Relaxed structures: Cd2Zn3Se5

Films of Cd2Zn3Se5 with (11-20) faces were cut to different thicknesses. Each has the bulk's composition, and bare surfaces. Indices refer to the conventional cell of the ordered crystal (R3m). On the cubic axes of the simpler crystal in which Zn and Cd aren't told apart, (11-20) is of the type {110}. The in-plane lattice was held at the bulk's, and all atoms relaxed.

Cd2Zn3Se5 (R3m), relaxed in HSE06:
{"group": "R3m", "cell": {"a": 4.147, "c": 51.203}, "sites": [["Cd", "3a", 0, 0, 0.0001], ["Cd", "3a", 0, 0, 0.1984], ["Se", "3a", 0, 0, 0.1467], ["Se", "3a", 0, 0, 0.3538], ["Se", "3a", 0, 0, 0.5521], ["Se", "3a", 0, 0, 0.7501], ["Se", "3a", 0, 0, 0.9484], ["Zn", "3a", 0, 0, 0.4019], ["Zn", "3a", 0, 0, 0.6001], ["Zn", "3a", 0, 0, 0.7983]]}

Cd2Zn3Se5 (R3m), relaxed in r2SCAN+D3(BJ)-ATM:
{"group": "R3m", "cell": {"a": 4.105, "c": 50.899}, "sites": [["Cd", "3a", 0, 0, 0], ["Cd", "3a", 0, 0, 0.8019], ["Se", "3a", 0, 0, 0.0517], ["Se", "3a", 0, 0, 0.2498], ["Se", "3a", 0, 0, 0.4477], ["Se", "3a", 0, 0, 0.6458], ["Se", "3a", 0, 0, 0.8536], ["Zn", "3a", 0, 0, 0.2018], ["Zn", "3a", 0, 0, 0.3998], ["Zn", "3a", 0, 0, 0.5979]]}

The (11-20) surface of Cd2Zn3Se5 (R3m), 4.1 Å film, relaxed in HSE06:
20
Lattice="17.235 -0.0046 0 -0.9958 7.1128 0 0 0 15.0487" pbc="T T F"
Se 15.933 1.132 6.175
Se 4.825 6.897 6.172
Se 9.089 2.752 6.402
Se 1.97 4.105 6.4
Se 12.062 5.452 6.423
Zn 13.823 0.51 7.153
Cd 6.734 1.982 7.203
Cd -0.39 3.339 7.193
Zn 9.875 4.874 7.247
Zn 2.717 6.279 7.16
Zn 10.373 1.317 7.801
Cd 6.236 5.538 7.846
Zn 3.215 2.722 7.888
Zn 13.325 4.067 7.895
Cd -0.887 6.896 7.855
Se 2.468 0.548 8.649
Se 12.56 1.895 8.625
Se 8.591 6.309 8.647
Se 5.323 3.341 8.876
Se 15.435 4.688 8.873

The (11-20) surface of Cd2Zn3Se5 (R3m), 4.1 Å film, relaxed in PBEsol:
20
Lattice="17.0612 0 0 -0.9839 7.0277 0 0 0 15.0487" pbc="T T F"
Se 15.764 1.125 6.163
Se 4.77 6.817 6.161
Se 9.002 2.721 6.395
Se 1.953 4.057 6.392
Se 11.943 5.388 6.415
Zn 13.685 0.507 7.165
Cd 6.668 1.958 7.221
Cd -0.385 3.299 7.214
Zn 2.693 6.205 7.173
Zn 9.781 4.817 7.259
Zn 10.273 1.303 7.79
Cd 6.176 5.472 7.827
Cd -0.876 6.813 7.834
Zn 3.185 2.691 7.876
Zn 13.193 4.021 7.884
Se 12.435 1.874 8.634
Se 2.445 0.543 8.657
Se 8.511 6.235 8.654
Se 5.262 3.303 8.888
Se 15.272 4.639 8.886

The (11-20) surface of Cd2Zn3Se5 (R3m), 4.1 Å film, relaxed in r2SCAN:
20
Lattice="17.1929 0.0028 0 -0.9903 7.0738 0 0 0 15.0487" pbc="T T F"
Se 15.88 1.13 6.162
Se 4.803 6.864 6.159
Se 9.072 2.751 6.412
Se 1.969 4.087 6.409
Se 12.037 5.424 6.432
Zn 13.793 0.509 7.156
Cd 6.72 1.969 7.221
Cd -0.387 3.312 7.212
Zn 2.718 6.248 7.163
Zn 9.862 4.856 7.258
Zn 10.357 1.319 7.791
Cd 6.225 5.506 7.828
Cd -0.882 6.849 7.836
Zn 3.213 2.711 7.886
Zn 13.298 4.046 7.893
Se 2.464 0.55 8.639
Se 12.532 1.887 8.616
Se 8.577 6.288 8.636
Se 5.298 3.327 8.89
Se 15.385 4.667 8.887

The (11-20) surface of Cd2Zn3Se5 (R3m), 4.1 Å film, relaxed in r2SCAN+D3(BJ)-ATM:
20
Lattice="17.1312 0.0048 0 -0.9859 7.0424 0 0 0 15.0487" pbc="T T F"
Se 4.786 6.837 6.149
Se 15.824 1.129 6.151
Se 9.041 2.735 6.402
Se 1.965 4.064 6.399
Se 11.997 5.398 6.422
Zn 13.743 0.509 7.154
Cd 6.694 1.966 7.223
Cd -0.387 3.302 7.214
Zn 2.708 6.22 7.161
Zn 9.827 4.834 7.256
Zn 10.32 1.313 7.792
Cd 6.201 5.487 7.825
Cd -0.88 6.824 7.835
Zn 3.201 2.699 7.888
Zn 13.25 4.03 7.895
Se 12.49 1.876 8.627
Se 8.548 6.257 8.647
Se 2.458 0.543 8.65
Se 5.279 3.316 8.9
Se 15.331 4.651 8.897

The (11-20) surface of Cd2Zn3Se5 (R3m), 6.1 Å film, relaxed in HSE06:
30
Lattice="17.235 -0.0046 0 -0.9958 7.1128 0 0 0 17.0974" pbc="T T F"
Se 16.044 0.984 6.216
Se 4.953 6.727 6.215
Se 9.282 2.582 6.418
Se 2.106 3.978 6.411
Se 12.136 5.37 6.433
Cd 6.791 1.986 6.77
Cd -0.38 3.371 6.765
Zn 13.803 0.516 6.928
Zn 2.715 6.251 6.928
Zn 9.863 4.846 6.973
Cd 17.036 0.142 8.549
Se 2.487 0.503 8.549
Zn 10.104 1.607 8.549
Se 12.6 1.892 8.549
Zn 2.908 3.017 8.549
Se 5.386 3.287 8.549
Zn 12.995 4.4 8.549
Se 15.464 4.675 8.549
Cd 5.928 5.874 8.549
Se 8.608 6.231 8.549
Zn 9.863 4.846 10.125
Zn 13.803 0.516 10.17
Zn 2.715 6.251 10.17
Cd 6.791 1.986 10.327
Cd -0.38 3.371 10.332
Se 9.282 2.582 10.679
Se 2.106 3.978 10.687
Se 12.136 5.37 10.664
Se 16.044 0.984 10.881
Se 4.953 6.727 10.883

The (11-20) surface of Cd2Zn3Se5 (R3m), 6.1 Å film, relaxed in PBEsol:
30
Lattice="17.0612 0 0 -0.9839 7.0277 0 0 0 17.0974" pbc="T T F"
Se 15.881 0.963 6.216
Se 4.898 6.637 6.216
Se 9.209 2.55 6.427
Se 2.1 3.928 6.419
Se 12.016 5.306 6.442
Cd 6.743 1.947 6.825
Cd -0.362 3.315 6.822
Zn 13.675 0.507 6.978
Zn 9.771 4.786 7.029
Zn 2.693 6.175 6.98
Cd 16.844 0.168 8.549
Se 2.445 0.518 8.549
Zn 9.998 1.603 8.549
Se 12.465 1.887 8.549
Zn 2.867 2.997 8.549
Se 5.319 3.26 8.549
Zn 12.844 4.363 8.549
Se 15.286 4.634 8.549
Cd 5.846 5.829 8.549
Se 8.505 6.178 8.549
Zn 13.675 0.507 10.12
Zn 9.771 4.786 10.068
Zn 2.693 6.175 10.117
Cd 6.743 1.947 10.272
Cd -0.362 3.315 10.276
Se 9.209 2.55 10.671
Se 2.1 3.928 10.678
Se 12.016 5.306 10.655
Se 15.881 0.963 10.881
Se 4.898 6.637 10.881

The (11-20) surface of Cd2Zn3Se5 (R3m), 6.1 Å film, relaxed in r2SCAN:
30
Lattice="17.1929 0.0028 0 -0.9903 7.0738 0 0 0 17.0974" pbc="T T F"
Se 15.992 0.977 6.209
Se 4.932 6.689 6.208
Se 9.276 2.575 6.428
Se 2.11 3.957 6.42
Se 12.105 5.347 6.443
Cd 6.789 1.973 6.792
Cd -0.373 3.346 6.787
Zn 13.777 0.512 6.954
Zn 9.851 4.82 7.006
Zn 2.718 6.213 6.955
Cd 16.984 0.164 8.549
Se 2.479 0.507 8.549
Zn 10.087 1.606 8.549
Se 12.569 1.89 8.549
Zn 2.899 3.005 8.549
Se 5.362 3.276 8.549
Zn 12.955 4.384 8.549
Se 15.407 4.66 8.549
Cd 5.904 5.862 8.549
Se 8.586 6.209 8.549
Zn 13.777 0.512 10.143
Zn 9.851 4.82 10.092
Zn 2.718 6.213 10.142
Cd 6.789 1.973 10.306
Cd -0.373 3.346 10.311
Se 9.276 2.575 10.669
Se 2.11 3.957 10.677
Se 12.105 5.347 10.654
Se 15.992 0.977 10.888
Se 4.932 6.689 10.889

The (11-20) surface of Cd2Zn3Se5 (R3m), 6.1 Å film, relaxed in r2SCAN+D3(BJ)-ATM:
30
Lattice="17.1312 0.0048 0 -0.9859 7.0424 0 0 0 17.0974" pbc="T T F"
Se 15.94 0.972 6.206
Se 4.918 6.657 6.205
Se 9.248 2.558 6.426
Se 2.106 3.935 6.418
Se 12.064 5.321 6.441
Cd 6.763 1.97 6.794
Cd -0.374 3.336 6.788
Zn 13.728 0.513 6.955
Zn 9.814 4.8 7.006
Zn 2.709 6.186 6.955
Cd 16.921 0.173 8.549
Se 2.469 0.504 8.549
Zn 10.05 1.599 8.549
Se 12.524 1.883 8.549
Zn 2.885 2.992 8.549
Se 5.34 3.265 8.549
Zn 12.904 4.367 8.549
Se 15.349 4.644 8.549
Cd 5.879 5.844 8.549
Se 8.554 6.182 8.549
Zn 13.728 0.513 10.143
Zn 9.814 4.8 10.091
Zn 2.709 6.186 10.142
Cd 6.763 1.97 10.304
Cd -0.374 3.336 10.309
Se 9.248 2.558 10.672
Se 2.106 3.935 10.68
Se 12.064 5.321 10.657
Se 15.94 0.972 10.892
Se 4.918 6.657 10.893

The (11-20) surface of Cd2Zn3Se5 (R3m), 8.2 Å film, relaxed in HSE06:
40
Lattice="17.235 -0.0046 0 -0.9958 7.1128 0 0 0 19.1461" pbc="T T F"
Se 15.992 1.018 6.099
Se 4.935 6.749 6.097
Se 9.269 2.586 6.407
Se 2.108 3.973 6.406
Se 12.156 5.361 6.437
Cd 6.804 1.938 6.88
Cd -0.355 3.32 6.869
Zn 13.829 0.492 7.012
Zn 2.769 6.222 6.998
Zn 9.919 4.802 7.092
Cd 17.128 0.062 8.263
Cd 6.038 5.793 8.278
Zn 10.146 1.536 8.427
Zn 2.962 2.943 8.443
Zn 13.071 4.328 8.449
Se 2.524 0.461 8.582
Se 12.614 1.855 8.605
Se 5.416 3.258 8.627
Se 15.517 4.641 8.633
Se 8.664 6.188 8.621
Se 16.015 1.084 10.514
Se 9.162 2.632 10.525
Se 12.116 5.411 10.541
Se 4.918 6.814 10.519
Se 2.026 4.017 10.564
Zn 13.568 0.772 10.697
Zn 9.648 5.093 10.719
Zn 2.464 6.499 10.703
Cd 6.536 2.236 10.868
Cd 16.63 3.618 10.883
Zn 10.417 1.246 12.054
Zn 3.267 2.665 12.148
Zn 13.331 4.048 12.134
Cd 6.306 5.494 12.267
Cd -0.853 6.877 12.277
Se 2.606 0.417 12.74
Se 12.654 1.805 12.709
Se 8.772 6.142 12.739
Se 5.433 3.193 13.049
Se 15.495 4.574 13.048

The (11-20) surface of Cd2Zn3Se5 (R3m), 8.2 Å film, relaxed in PBEsol:
40
Lattice="17.0612 0 0 -0.9839 7.0277 0 0 0 19.1461" pbc="T T F"
Se 15.82 1.009 6.102
Se 4.878 6.669 6.101
Se 9.188 2.551 6.431
Se 2.101 3.92 6.43
Se 12.041 5.294 6.459
Cd -0.336 3.261 6.945
Cd 6.75 1.897 6.957
Zn 13.701 0.482 7.065
Zn 2.755 6.141 7.051
Zn 9.834 4.736 7.151
Cd 16.948 0.079 8.257
Cd 5.974 5.739 8.272
Zn 10.04 1.528 8.447
Zn 2.923 2.915 8.464
Zn 12.929 4.286 8.468
Se 2.493 0.463 8.597
Se 12.481 1.843 8.621
Se 8.575 6.124 8.638
Se 5.35 3.229 8.657
Se 15.35 4.598 8.661
Se 15.842 1.084 10.486
Se 9.067 2.61 10.508
Se 2.001 3.977 10.549
Se 11.989 5.356 10.525
Se 4.858 6.743 10.489
Zn 13.421 0.772 10.678
Zn 9.548 5.042 10.699
Zn 2.431 6.429 10.682
Cd 6.466 2.225 10.874
Cd 16.456 3.593 10.889
Zn 10.326 1.222 11.995
Zn 3.247 2.627 12.095
Zn 13.209 3.996 12.081
Cd 6.258 5.411 12.189
Cd -0.828 6.775 12.201
Se 2.593 0.406 12.716
Se 12.533 1.78 12.687
Se 8.696 6.065 12.715
Se 5.37 3.155 13.045
Se 15.328 4.523 13.044

The (11-20) surface of Cd2Zn3Se5 (R3m), 8.2 Å film, relaxed in r2SCAN:
40
Lattice="17.1929 0.0028 0 -0.9903 7.0738 0 0 0 19.1461" pbc="T T F"
Se 15.933 1.019 6.088
Se 4.912 6.716 6.087
Se 9.259 2.577 6.427
Se 2.113 3.951 6.427
Se 12.13 5.334 6.457
Cd 6.798 1.921 6.915
Cd -0.347 3.29 6.904
Zn 13.801 0.488 7.036
Zn 2.776 6.184 7.022
Zn 9.911 4.774 7.125
Cd 17.082 0.077 8.25
Cd 6.026 5.774 8.266
Zn 10.126 1.537 8.439
Zn 2.953 2.931 8.459
Zn 13.035 4.311 8.464
Se 2.518 0.462 8.582
Se 12.581 1.851 8.607
Se 5.393 3.246 8.643
Se 15.467 4.625 8.648
Se 8.651 6.163 8.625
Se 15.963 1.088 10.498
Se 9.146 2.626 10.521
Se 12.086 5.388 10.539
Se 4.897 6.783 10.503
Se 2.023 3.999 10.564
Zn 13.53 0.774 10.682
Zn 9.631 5.074 10.707
Zn 2.458 6.468 10.687
Cd 6.521 2.237 10.88
Cd 16.586 3.613 10.896
Zn 10.407 1.237 12.021
Zn 3.271 2.647 12.124
Zn 13.306 4.025 12.11
Cd 6.303 5.458 12.231
Cd -0.842 6.827 12.242
Se 2.608 0.414 12.719
Se 12.625 1.797 12.689
Se 8.764 6.114 12.72
Se 5.407 3.179 13.059
Se 15.438 4.555 13.058

The (11-20) surface of Cd2Zn3Se5 (R3m), 8.2 Å film, relaxed in r2SCAN+D3(BJ)-ATM:
40
Lattice="17.1312 0.0048 0 -0.9859 7.0424 0 0 0 19.1461" pbc="T T F"
Se 15.876 1.018 6.085
Se 4.896 6.688 6.084
Se 9.227 2.562 6.427
Se 2.109 3.928 6.429
Se 12.091 5.308 6.458
Cd 6.771 1.917 6.929
Cd -0.347 3.279 6.918
Zn 13.752 0.489 7.043
Zn 2.769 6.156 7.028
Zn 9.878 4.752 7.132
Cd 17.021 0.081 8.245
Cd 6.007 5.752 8.261
Zn 10.088 1.53 8.441
Zn 2.94 2.917 8.463
Zn 12.987 4.294 8.467
Se 2.508 0.459 8.586
Se 12.535 1.844 8.612
Se 8.62 6.136 8.631
Se 5.371 3.236 8.656
Se 15.411 4.609 8.66
Se 15.904 1.088 10.486
Se 9.113 2.614 10.515
Se 12.042 5.366 10.534
Se 4.878 6.757 10.49
Se 2.016 3.98 10.56
Zn 13.48 0.773 10.679
Zn 9.595 5.052 10.705
Zn 2.447 6.438 10.683
Cd 6.5 2.23 10.885
Cd 16.528 3.602 10.901
Zn 10.371 1.231 12.014
Zn 3.262 2.635 12.118
Zn 13.259 4.01 12.104
Cd 6.278 5.438 12.217
Cd -0.84 6.8 12.229
Se 2.602 0.407 12.718
Se 12.584 1.787 12.688
Se 8.734 6.083 12.719
Se 5.389 3.167 13.062
Se 15.383 4.539 13.061
